Relaxed structures: MgZn3O4

Shear strain was applied to MgZn3O4 between [100] and [001]. The strain is the decrease of the right angle between them, in hundredths of a radian. Indices refer to the conventional cell of the ordered crystal (Pm). On the hexagonal axes of the simpler crystal in which Mg and Zn aren't told apart, [001] is of the type <10-10> and [100] is of the type <0001>. Only the atoms relaxed in the strained cells.

MgZn3O4 (Pm), +1.5% shear strain between [100] and [001], relaxed in PBE (Quantum ESPRESSO):
{"group": "Pm", "cell": {"a": 5.261, "b": 3.292, "c": 5.678, "beta": 90.86}, "sites": [["Mg", "1b", 0.5012, 0.5, 0.168], ["O", "1a", 0.12, 0, 0.6677], ["O", "1a", 0.6169, 0, 0.3307], ["O", "1b", 0.1217, 0.5, 0.1682], ["O", "1b", 0.618, 0.5, 0.8363], ["Zn", "1a", 0.5035, 0, 0.6644], ["Zn", "1a", 0.998, 0, 0.3323], ["Zn", "1b", 0.9996, 0.5, 0.8324]]}

MgZn3O4 (Pm), +3% shear strain between [100] and [001], relaxed in PBE (Quantum ESPRESSO):
{"group": "Pm", "cell": {"a": 5.262, "b": 3.292, "c": 5.678, "beta": 91.72}, "sites": [["Mg", "1b", 0.5012, 0.5, 0.1673], ["O", "1a", 0.1201, 0, 0.6688], ["O", "1a", 0.617, 0, 0.3312], ["O", "1b", 0.1217, 0.5, 0.1691], ["O", "1b", 0.6179, 0.5, 0.8368], ["Zn", "1a", 0.5034, 0, 0.6634], ["Zn", "1a", 0.9983, 0, 0.3317], ["Zn", "1b", 0.9992, 0.5, 0.8317]]}

MgZn3O4 (Pm), +4.5% shear strain between [100] and [001], relaxed in PBE (Quantum ESPRESSO):
{"group": "Pm", "cell": {"a": 5.262, "b": 3.292, "c": 5.679, "beta": 92.58}, "sites": [["Mg", "1b", 0.5012, 0.5, 0.1666], ["O", "1a", 0.1201, 0, 0.6698], ["O", "1a", 0.6172, 0, 0.3317], ["O", "1b", 0.1218, 0.5, 0.17], ["O", "1b", 0.6178, 0.5, 0.8373], ["Zn", "1a", 0.5032, 0, 0.6625], ["Zn", "1a", 0.9985, 0, 0.3311], ["Zn", "1b", 0.9989, 0.5, 0.831]]}
